Computed properties of TeTiO4 (Cmmm)

This crystal was built from TeGeO4 (Cmmm; itself made from GeO2 by substitution) by replacing Ge by Ti.

How was it computed?
The geometry is from PBEsol (Quantum ESPRESSO, 80 Ry cutoff) under symmetry constraints. Single-point runs followed with LDA+U (VASP; U = 3 eV on Ti d). Values from the machine-learned potential SevenNet-l3i5 follow a separate relaxation.

Computing times, on virtual CPUs of a shared server
Method | k-points | One run
PBEsol (Quantum ESPRESSO) | 6×6×9 | 2.9 min on 4 CPUs
LDA+U (VASP) | 6×6×9 | not given
r2SCAN+rVV10 (VASP) | 6×6×9 | not given
SevenNet-l3i5 | n/a | under 1 s on 1 CPU
One run is the wall time to compute the 6-atom cell from scratch, at fixed geometry with those k-points, plus any analysis of its bands, orbitals and charges, which differs between methods.

A machine-learned potential finds that this structure, once disturbed, distorts and gains at least 74 meV per atom. Spin-orbit coupling is left out of the properties listed below, though the crystal holds Te.

Where are the atoms?
data_TeTiO4
_symmetry_space_group_name_H-M 'Cmmm'
_symmetry_Int_Tables_number 65
_cell_length_a 6.806
_cell_length_b 6.819
_cell_length_c 3.151
_cell_angle_alpha 90
_cell_angle_beta 90
_cell_angle_gamma 90
loop_
_atom_site_label
_atom_site_fract_x
_atom_site_fract_y
_atom_site_fract_z
O1 0 0.2852 0
O2 0.1819 0 0.5
Ti1 0 0 0
Te1 0 0.5 0.5

What is known of its stability?
At 0 K, SevenNet-l3i5 finds it unstable, with imaginary vibration at the zone centre (down to 314i cm⁻¹).

What does the calculation predict?
Property | Method and value
Band gap (eV) | PBEsol gives 0.85, LDA+U gives 1.07
Formation energy (eV/atom) | PBEsol gives −1.931, SevenNet-l3i5 gives −1.880
Volume per atom (Å³) | PBEsol gives 12.18, SevenNet-l3i5 gives 12.39
Bulk modulus (GPa) | SevenNet-l3i5 gives 159
Harmonic-mean electron mass (m_e) | LDA+U gives 0.449

In PBEsol the gap is indirect; the valence edge is mainly O p and Te s; the conduction edge is mainly Ti d. In GPAW, PBEsol gives a band gap of 0.66 eV.